Relaxed structures: Ta3NbO10

Hydrostatic pressure was applied to Ta3NbO10. The atoms and the lattice relaxed at each pressure.

Ta3NbO10 (Pm), at 5 GPa, relaxed in PBEsol:
{"group": "Pm", "cell": {"a": 3.854, "b": 3.805, "c": 12.879, "beta": 90.09}, "sites": [["Nb", "1a", 0.9528, 0, 0.8542], ["O", "1a", 0.0037, 0, 0.6847], ["O", "1a", 0.004, 0, 0.3149], ["O", "1a", 0.4854, 0, 0.849], ["O", "1a", 0.4925, 0, 0.1484], ["O", "1a", 0.9953, 0, 0.9995], ["O", "1b", 0.0083, 0.5, 0.5005], ["O", "1b", 0.5108, 0.5, 0.3497], ["O", "1b", 0.5146, 0.5, 0.6502], ["O", "1b", 0.9984, 0.5, 0.8152], ["O", "1b", 0.9995, 0.5, 0.1849], ["Ta", "1a", 0.9797, 0, 0.1466], ["Ta", "1b", 0.0233, 0.5, 0.3546], ["Ta", "1b", 0.0315, 0.5, 0.6475]]}

Ta3NbO10 (Pm), at 10 GPa, relaxed in PBEsol:
{"group": "Pm", "cell": {"a": 3.831, "b": 3.778, "c": 12.782, "beta": 90.37}, "sites": [["Nb", "1a", 0.952, 0, 0.8541], ["O", "1a", 0.0015, 0, 0.3152], ["O", "1a", 0.002, 0, 0.6846], ["O", "1a", 0.4826, 0, 0.848], ["O", "1a", 0.511, 0, 0.1487], ["O", "1a", 0.9998, 0, 0.9995], ["O", "1b", 0.003, 0.5, 0.1847], ["O", "1b", 0.0033, 0.5, 0.5006], ["O", "1b", 0.494, 0.5, 0.3489], ["O", "1b", 0.515, 0.5, 0.6508], ["O", "1b", 0.9989, 0.5, 0.8158], ["Ta", "1a", 0.0236, 0, 0.1467], ["Ta", "1b", 0.0309, 0.5, 0.6478], ["Ta", "1b", 0.9825, 0.5, 0.3546]]}

Ta3NbO10 (Pm), at 15 GPa, relaxed in PBEsol:
{"group": "Pm", "cell": {"a": 3.811, "b": 3.754, "c": 12.691, "beta": 90.39}, "sites": [["Nb", "1a", 0.9491, 0, 0.854], ["O", "1a", 0.0012, 0, 0.6845], ["O", "1a", 0.0018, 0, 0.3155], ["O", "1a", 0.4786, 0, 0.8468], ["O", "1a", 0.5132, 0, 0.1492], ["O", "1a", 0.9999, 0, 0.9994], ["O", "1b", 0.0031, 0.5, 0.1845], ["O", "1b", 0.0035, 0.5, 0.5008], ["O", "1b", 0.4923, 0.5, 0.3479], ["O", "1b", 0.5177, 0.5, 0.6515], ["O", "1b", 0.999, 0.5, 0.8163], ["Ta", "1a", 0.0257, 0, 0.1468], ["Ta", "1b", 0.0337, 0.5, 0.6481], ["Ta", "1b", 0.981, 0.5, 0.3546]]}

Ta3NbO10 (Pm), at 20 GPa, relaxed in PBEsol:
{"group": "Pm", "cell": {"a": 3.794, "b": 3.732, "c": 12.593, "beta": 90.45}, "sites": [["Nb", "1a", 0.9438, 0, 0.8539], ["O", "1a", 0.0001, 0, 0.6843], ["O", "1a", 0.0005, 0, 0.9994], ["O", "1a", 0.0019, 0, 0.3159], ["O", "1a", 0.4734, 0, 0.8456], ["O", "1a", 0.5182, 0, 0.1497], ["O", "1b", 0.0032, 0.5, 0.1842], ["O", "1b", 0.0033, 0.5, 0.501], ["O", "1b", 0.488, 0.5, 0.3469], ["O", "1b", 0.5218, 0.5, 0.6522], ["O", "1b", 0.9991, 0.5, 0.817], ["Ta", "1a", 0.0326, 0, 0.1469], ["Ta", "1b", 0.0391, 0.5, 0.6485], ["Ta", "1b", 0.9748, 0.5, 0.3545]]}
